Relaxed structures: WMoO6

Biaxial strain was applied to WMoO6 in the (001) plane. Positive strain is tensile. Indices refer to the conventional cell of the ordered crystal (Pmm2). The atoms and the rest of the lattice relaxed, so that the only stress is the imposed one.

WMoO6 (Pmm2), -1.5% biaxial strain in the (001) plane, relaxed in PBEsol (VASP):
{"group": "Pmm2", "cell": {"a": 3.713, "b": 7.386, "c": 4.004}, "sites": [["Mo", "1b", 0, 0.5, 0.4091], ["O", "1a", 0, 0, 0.0165], ["O", "1b", 0, 0.5, 0.9812], ["O", "1c", 0.5, 0, 0.509], ["O", "1d", 0.5, 0.5, 0.4803], ["O", "2g", 0, 0.2512, 0.4975], ["W", "1a", 0, 0, 0.5775]]}

WMoO6 (Pmm2), -3% biaxial strain in the (001) plane, relaxed in PBEsol (VASP):
{"group": "Pmm2", "cell": {"a": 3.657, "b": 7.273, "c": 4.095}, "sites": [["Mo", "1b", 0, 0.5, 0.3959], ["O", "1a", 0, 0, 0.0184], ["O", "1b", 0, 0.5, 0.9794], ["O", "1c", 0.5, 0, 0.5051], ["O", "1d", 0.5, 0.5, 0.481], ["O", "2g", 0, 0.2514, 0.4984], ["W", "1a", 0, 0, 0.5921]]}

WMoO6 (Pmm2), -4.5% biaxial strain in the (001) plane, relaxed in PBEsol (VASP):
{"group": "Pmm2", "cell": {"a": 3.6, "b": 7.161, "c": 4.248}, "sites": [["Mo", "1b", 0, 0.5, 0.3828], ["O", "1a", 0, 0, 0.0143], ["O", "1b", 0, 0.5, 0.9833], ["O", "1c", 0.5, 0, 0.4996], ["O", "1d", 0.5, 0.5, 0.4831], ["O", "2g", 0, 0.2517, 0.4997], ["W", "1a", 0, 0, 0.606]]}

WMoO6 (Pmm2), -4.5% biaxial strain in the (001) plane, other dimensions held, relaxed in PBEsol (VASP):
{"group": "Pmm2", "cell": {"a": 3.6, "b": 7.161, "c": 3.945}, "sites": [["Mo", "1b", 0, 0.5, 0.3894], ["O", "1a", 0, 0, 0.0399], ["O", "1b", 0, 0.5, 0.9574], ["O", "1c", 0.5, 0, 0.5031], ["O", "1d", 0.5, 0.5, 0.4807], ["O", "2g", 0, 0.2519, 0.5002], ["W", "1a", 0, 0, 0.5976]]}
